Relaxed structures: TaRuCo2

In TaRuCo2, every Ta atom was replaced by Nb or Mo. Each began in the structure of TaRuCo2, and the atoms and the lattice relaxed within its symmetry.

MoRuCo2 (I4/mmm), held on the lattice of TaRuCo2, spin-polarized, relaxed in PBEsol (VASP):
{"group": "I4/mmm", "cell": {"a": 3.692, "c": 7.364}, "sites": [["Co", "4d", 0, 0.5, 0.25], ["Mo", "2a", 0, 0, 0], ["Ru", "2b", 0, 0, 0.5]]}
